Relaxed structures: Ge

One point defect at a time was put into pure Ge: Ge vacancy; Ge interstitial. The perfect cell has 32 atoms. Its lattice was held, and the atoms relaxed.

A neutral Ge vacancy in Ge (Fd-3m), 32-atom cell, relaxed in PBE (GPAW):
{"group": "I-43m", "cell": {"a": 11.534}, "sites": [["Ge", "6b", 0, 0, 0.5], ["Ge", "8c", 0.1146, 0.1146, 0.8854], ["Ge", "24g", 0.001, 0.2471, 0.7529], ["Ge", "24g", 0.1259, 0.1259, 0.3736]]}

A neutral Ge interstitial in Ge (Fd-3m), 32-atom cell, spin-polarized, relaxed in PBE (GPAW):
{"group": "I-43m", "cell": {"a": 11.534}, "sites": [["Ge", "2a", 0, 0, 0], ["Ge", "8c", 0.1317, 0.1317, 0.1317], ["Ge", "8c", 0.2439, 0.2439, 0.7561], ["Ge", "12d", 0, 0.25, 0.5], ["Ge", "12e", 0, 0, 0.2548], ["Ge", "24g", 0.1225, 0.375, 0.375]]}
